Relaxed structures: MgZn7O8

One point defect at a time was put into MgZn7O8: O vacancy (site 8 of 8); Zn vacancy (site 5 of 7). The perfect cell has 32 atoms. Its lattice was held, and the atoms relaxed.

MgZn7O8 (Cm), relaxed in r2SCAN+rVV10:
{"group": "Cm", "cell": {"a": 21.467, "b": 3.234, "c": 5.589, "beta": 105.09}, "sites": [["Mg", "2a", 0.3756, 0, 0.7071], ["O", "2a", 0.0295, 0.5, 0.8627], ["O", "2a", 0.0299, 0, 0.3629], ["O", "2a", 0.1548, 0.5, 0.3215], ["O", "2a", 0.1548, 0, 0.8219], ["O", "2a", 0.28, 0.5, 0.1132], ["O", "2a", 0.2807, 0, 0.6136], ["O", "2a", 0.4046, 0.5, 0.5731], ["O", "2a", 0.4046, 0, 0.0698], ["Zn", "2a", 0.1248, 0.5, 0.958], ["Zn", "2a", 0.1251, 0, 0.4584], ["Zn", "2a", 0.2499, 0.5, 0.4174], ["Zn", "2a", 0.2501, 0, 0.9162], ["Zn", "2a", 0.3756, 0.5, 0.2103], ["Zn", "2a", 0.4997, 0.5, 0.6655], ["Zn", "2a", 0.4998, 0, 0.1677]]}

A neutral O vacancy (site 8 of 8) in MgZn7O8 (Cm), 32-atom cell, relaxed in r2SCAN:
31
Lattice="1.4532 -3.2428 -5.4132 -1.4532 -3.2428 5.4132 -9.3146 1.6214 -5.4019" pbc="T T T"
Zn -5.855 -1.616 -8.333
O -6.926 -1.615 -6.681
Zn -3.804 -1.626 -5.85
Mg -6.563 -3.255 -5.651
Mg -6.536 0.014 -5.649
O -4.632 -3.281 -5.136
Zn -9.533 -0.004 -4.489
Zn -1.584 -3.352 -4.358
O -7.649 -3.234 -3.996
O -7.618 -0.008 -3.994
O 0.327 -3.258 -3.792
Zn -4.535 -3.243 -3.158
Zn -4.535 0 -3.153
Zn -7.277 -1.626 -2.892
O -2.612 -3.229 -2.644
O -5.382 -4.863 -2.411
O -5.349 -1.623 -2.357
Zn 0.464 -3.231 -1.815
Zn -2.268 -4.863 -1.576
Zn -2.367 -1.622 -1.471
O -8.405 -1.627 -1.283
O -0.355 -4.862 -1.062
O -0.415 -1.623 -1.059
Zn -5.004 -1.619 -0.367
O -3.343 -4.866 0.089
O -6.068 -3.207 0.281
Zn -0.27 -4.86 0.911
Zn -3.048 -3.131 1.049
O -1.14 -3.226 1.615
O -4.065 -3.256 2.772
Zn -1.005 -3.254 3.588

A neutral O vacancy (site 8 of 8) in MgZn7O8 (Cm), 32-atom cell, relaxed in PBEsol:
31
Lattice="1.4511 -3.2402 -5.4054 -1.4511 -3.2402 5.4054 -9.3211 1.6201 -5.3996" pbc="T T T"
Zn -5.864 -1.615 -8.327
O -6.938 -1.614 -6.681
Zn -3.804 -1.625 -5.845
Mg -6.566 -3.252 -5.648
Mg -6.538 0.014 -5.645
O -4.628 -3.281 -5.131
Zn -9.542 -0.004 -4.487
Zn -1.588 -3.351 -4.355
O -7.659 -3.231 -3.991
O -7.629 -0.009 -3.99
O 0.32 -3.256 -3.789
Zn -4.535 -3.242 -3.154
Zn -4.536 0.001 -3.149
Zn -7.279 -1.625 -2.892
O -2.616 -3.227 -2.64
O -5.391 -4.86 -2.412
O -5.351 -1.622 -2.355
Zn 0.463 -3.228 -1.813
Zn -2.268 -4.859 -1.575
Zn -2.37 -1.621 -1.466
O -8.413 -1.626 -1.291
O -0.356 -4.858 -1.061
O -0.42 -1.622 -1.058
Zn -4.993 -1.618 -0.367
O -3.345 -4.862 0.086
O -6.06 -3.202 0.279
Zn -0.271 -4.855 0.911
Zn -3.051 -3.128 1.045
O -1.145 -3.223 1.61
O -4.067 -3.253 2.768
Zn -1.003 -3.251 3.583

A neutral O vacancy (site 8 of 8) in MgZn7O8 (Cm), 32-atom cell, relaxed in r2SCAN+rVV10:
31
Lattice="1.4491 -3.2339 -5.3979 -1.4491 -3.2339 5.3979 -9.2846 1.617 -5.3856" pbc="T T T"
Zn -5.836 -1.611 -8.309
O -6.905 -1.61 -6.661
Zn -3.791 -1.623 -5.832
Mg -6.543 -3.247 -5.635
Mg -6.512 0.014 -5.633
O -4.616 -3.276 -5.123
Zn -9.499 -0.005 -4.474
Zn -1.581 -3.35 -4.351
O -7.625 -3.224 -3.984
O -7.59 -0.009 -3.982
O 0.324 -3.251 -3.782
Zn -4.519 -3.234 -3.149
Zn -4.52 -0.001 -3.144
Zn -7.251 -1.623 -2.881
O -2.602 -3.219 -2.637
O -5.364 -4.85 -2.403
O -5.329 -1.619 -2.345
Zn 0.46 -3.221 -1.811
Zn -2.262 -4.849 -1.571
Zn -2.366 -1.618 -1.461
O -8.381 -1.623 -1.28
O -0.354 -4.848 -1.059
O -0.418 -1.619 -1.054
Zn -4.976 -1.614 -0.362
O -3.331 -4.853 0.091
O -6.045 -3.195 0.279
Zn -0.273 -4.846 0.909
Zn -3.042 -3.116 1.041
O -1.14 -3.216 1.608
O -4.051 -3.248 2.764
Zn -1.007 -3.246 3.577

A neutral Zn vacancy (site 5 of 7) in MgZn7O8 (Cm), 32-atom cell, spin-polarized, relaxed in r2SCAN:
31
Lattice="1.4532 -3.2428 -5.4132 -1.4532 -3.2428 5.4132 -9.3146 1.6214 -5.4019" pbc="T T T"
Zn -5.833 -1.631 -8.335
Zn -8.824 -1.624 -7.206
O -6.924 -1.628 -6.688
Zn -3.8 -1.628 -5.843
Mg -6.576 0.003 -5.653
Mg -6.581 -3.247 -5.648
O -4.66 -3.243 -5.123
Zn -9.555 -3.24 -4.492
Zn -9.557 -0.003 -4.491
Zn -1.535 -3.242 -4.279
O -7.646 -3.245 -3.996
O -7.64 0 -3.989
O 0.373 -3.244 -3.77
Zn -4.525 -3.239 -3.166
Zn -7.3 -1.614 -2.917
O -2.619 -3.242 -2.637
O -5.434 -4.728 -2.346
O -5.444 -1.759 -2.344
Zn -2.29 -4.878 -1.589
Zn -2.282 -1.609 -1.587
O -8.403 -1.615 -1.279
O -0.356 -4.851 -1.053
O -0.346 -1.635 -1.051
Zn -5.248 -1.612 -0.43
O -3.343 -4.868 0.074
O -6.097 -3.24 0.12
O -3.339 -1.618 0.073
Zn -3.031 -3.243 1.14
O -1.083 -3.242 1.627
O -3.894 -3.245 2.829
Zn -1.003 -3.24 3.596

A neutral Zn vacancy (site 5 of 7) in MgZn7O8 (Cm), 32-atom cell, spin-polarized, relaxed in PBEsol:
31
Lattice="1.4511 -3.2402 -5.4054 -1.4511 -3.2402 5.4054 -9.3211 1.6201 -5.3996" pbc="T T T"
Zn -5.822 -1.632 -8.323
Zn -8.826 -1.622 -7.203
O -6.934 -1.626 -6.689
Zn -3.816 -1.613 -5.848
Mg -6.581 -3.245 -5.644
Mg -6.568 0.003 -5.641
O -4.652 -3.24 -5.116
Zn -9.559 -3.239 -4.488
Zn -9.563 -0.002 -4.487
Zn -1.55 -3.239 -4.279
O -7.658 -3.243 -3.989
O -7.658 0 -3.982
O 0.359 -3.24 -3.769
Zn -4.546 -3.237 -3.154
Zn -7.286 -1.612 -2.913
O -2.628 -3.239 -2.634
O -5.432 -4.74 -2.355
O -5.442 -1.741 -2.354
Zn -2.289 -4.871 -1.587
Zn -2.284 -1.61 -1.586
O -8.41 -1.616 -1.287
O -0.357 -4.846 -1.052
O -0.351 -1.634 -1.051
Zn -5.263 -1.625 -0.443
O -3.349 -4.862 0.068
O -6.094 -3.238 0.143
O -3.346 -1.617 0.068
Zn -3.034 -3.24 1.132
O -1.089 -3.24 1.621
O -3.878 -3.241 2.828
Zn -0.995 -3.238 3.59

A neutral Zn vacancy (site 5 of 7) in MgZn7O8 (Cm), 32-atom cell, spin-polarized, relaxed in r2SCAN+rVV10:
31
Lattice="1.4491 -3.2339 -5.3979 -1.4491 -3.2339 5.3979 -9.2846 1.617 -5.3856" pbc="T T T"
Zn -5.808 -1.629 -8.311
Zn -8.796 -1.619 -7.184
O -6.9 -1.622 -6.668
Zn -3.788 -1.623 -5.827
Mg -6.559 -3.238 -5.631
Mg -6.549 0.003 -5.632
O -4.644 -3.234 -5.108
Zn -9.525 -3.23 -4.478
Zn -1.529 -3.233 -4.266
O -7.621 -3.235 -3.981
O -7.619 -0.001 -3.978
O 0.373 -3.234 -3.759
Zn -4.512 -3.232 -3.155
Zn -7.268 -1.607 -2.908
O -2.61 -3.233 -2.629
O -5.407 -4.727 -2.343
O -5.415 -1.743 -2.341
Zn -2.286 -4.866 -1.587
Zn -2.281 -1.603 -1.586
O -8.373 -1.612 -1.275
O -0.358 -4.839 -1.052
O -0.351 -1.629 -1.051
Zn -5.232 -1.608 -0.428
O -3.331 -4.855 0.074
O -6.072 -3.231 0.135
O -3.327 -1.613 0.074
Zn -0.245 -1.621 0.906
Zn -3.028 -3.235 1.137
O -1.086 -3.234 1.623
O -3.907 -3.235 2.815
Zn -0.997 -3.232 3.586
